Relaxed structures: V8Zn

One point defect at a time was put into V8Zn: V vacancy (next to 12 V and 2 Zn); V vacancy (next to 13 V and 1 Zn); B interstitial. The perfect cell has 27 atoms. Its lattice was held, and the atoms relaxed.

A neutral V vacancy (next to 12 V and 2 Zn) in V8Zn (I4/mmm), 27-atom cell, relaxed in r2SCAN:
{"group": "Fmm2", "cell": {"a": 9.245, "b": 12.48, "c": 12.48}, "sites": [["V", "4a", 0, 0, 0.9985], ["V", "8c", 0, 0.1692, 0.5034], ["V", "8c", 0, 0.1695, 0.1677], ["V", "8c", 0, 0.1719, 0.8352], ["V", "8d", 0.1565, 0, 0.8361], ["V", "8d", 0.1574, 0, 0.4841], ["V", "16e", 0.164, 0.1591, 0.335], ["V", "16e", 0.1666, 0.1721, 0.6706], ["V", "16e", 0.1689, 0.1665, 0.9995], ["Zn", "4a", 0, 0, 0.6601], ["Zn", "8d", 0.1726, 0, 0.1654]]}

A neutral V vacancy (next to 12 V and 2 Zn) in V8Zn (I4/mmm), 27-atom cell, relaxed in PBEsol:
{"group": "Fmm2", "cell": {"a": 9.132, "b": 12.415, "c": 12.415}, "sites": [["V", "4a", 0, 0, 0.9974], ["V", "8c", 0, 0.168, 0.503], ["V", "8c", 0, 0.1712, 0.8349], ["V", "8c", 0, 0.173, 0.1659], ["V", "8d", 0.1577, 0, 0.8358], ["V", "8d", 0.1602, 0, 0.4863], ["V", "16e", 0.1638, 0.1602, 0.3343], ["V", "16e", 0.1684, 0.1666, 0.9993], ["V", "16e", 0.169, 0.1705, 0.6704], ["Zn", "4a", 0, 0, 0.6605], ["Zn", "8d", 0.1642, 0, 0.1684]]}

A neutral V vacancy (next to 13 V and 1 Zn) in V8Zn (I4/mmm), 27-atom cell, relaxed in r2SCAN:
{"group": "Imm2", "cell": {"a": 8.825, "b": 9.245, "c": 8.825}, "sites": [["V", "2a", 0, 0, 0.671], ["V", "4c", 0.154, 0.5, 0.8327], ["V", "4c", 0.17, 0.5, 0.16], ["V", "4c", 0.171, 0.5, 0.5009], ["V", "4d", 0, 0.3306, 0.6638], ["V", "4d", 0, 0.341, 0.3322], ["V", "8e", 0.1601, 0.1637, 0.4954], ["V", "8e", 0.1652, 0.154, 0.1824], ["V", "8e", 0.1769, 0.17, 0.8263], ["Zn", "2a", 0, 0, 0.9887], ["Zn", "4d", 0, 0.3183, 0.0056]]}

A neutral V vacancy (next to 13 V and 1 Zn) in V8Zn (I4/mmm), 27-atom cell, relaxed in PBEsol:
{"group": "Imm2", "cell": {"a": 8.779, "b": 9.132, "c": 8.779}, "sites": [["V", "2a", 0, 0, 0.6714], ["V", "4c", 0.155, 0.5, 0.8316], ["V", "4c", 0.1707, 0.5, 0.1609], ["V", "4c", 0.1707, 0.5, 0.5006], ["V", "4d", 0, 0.3307, 0.6637], ["V", "4d", 0, 0.3405, 0.3324], ["V", "8e", 0.1603, 0.1642, 0.496], ["V", "8e", 0.1656, 0.1545, 0.182], ["V", "8e", 0.1763, 0.1695, 0.8261], ["Zn", "2a", 0, 0, 0.9895], ["Zn", "4d", 0, 0.3193, 0.0054]]}

A neutral B interstitial in V8Zn (I4/mmm), 27-atom cell, relaxed in r2SCAN:
{"group": "Fmm2", "cell": {"a": 9.245, "b": 12.48, "c": 12.48}, "sites": [["B", "4a", 0, 0, 0.1633], ["V", "4a", 0, 0, 0.3244], ["V", "4a", 0, 0, 0.6721], ["V", "8c", 0, 0.1686, 0.1648], ["V", "8c", 0, 0.169, 0.8369], ["V", "8c", 0, 0.1728, 0.5009], ["V", "8d", 0.1616, 0, 0.8378], ["V", "8d", 0.2133, 0, 0.164], ["V", "16e", 0.1618, 0.1708, 0.6681], ["V", "16e", 0.1659, 0.1659, 0.3358], ["V", "16e", 0.1711, 0.1678, 0.0005], ["Zn", "4a", 0, 0, 0.0025], ["Zn", "8d", 0.1529, 0, 0.4911]]}

A neutral B interstitial in V8Zn (I4/mmm), 27-atom cell, relaxed in PBEsol:
{"group": "Fmm2", "cell": {"a": 9.132, "b": 12.415, "c": 12.415}, "sites": [["B", "4a", 0, 0, 0.1625], ["V", "4a", 0, 0, 0.3242], ["V", "4a", 0, 0, 0.6708], ["V", "8c", 0, 0.1686, 0.1654], ["V", "8c", 0, 0.169, 0.8368], ["V", "8c", 0, 0.1723, 0.5014], ["V", "8d", 0.1608, 0, 0.8368], ["V", "8d", 0.2148, 0, 0.1645], ["V", "16e", 0.1623, 0.1709, 0.6685], ["V", "16e", 0.1662, 0.1658, 0.336], ["V", "16e", 0.1705, 0.1683, 0.0008], ["Zn", "4a", 0, 0, 0.0019], ["Zn", "8d", 0.1543, 0, 0.4902]]}
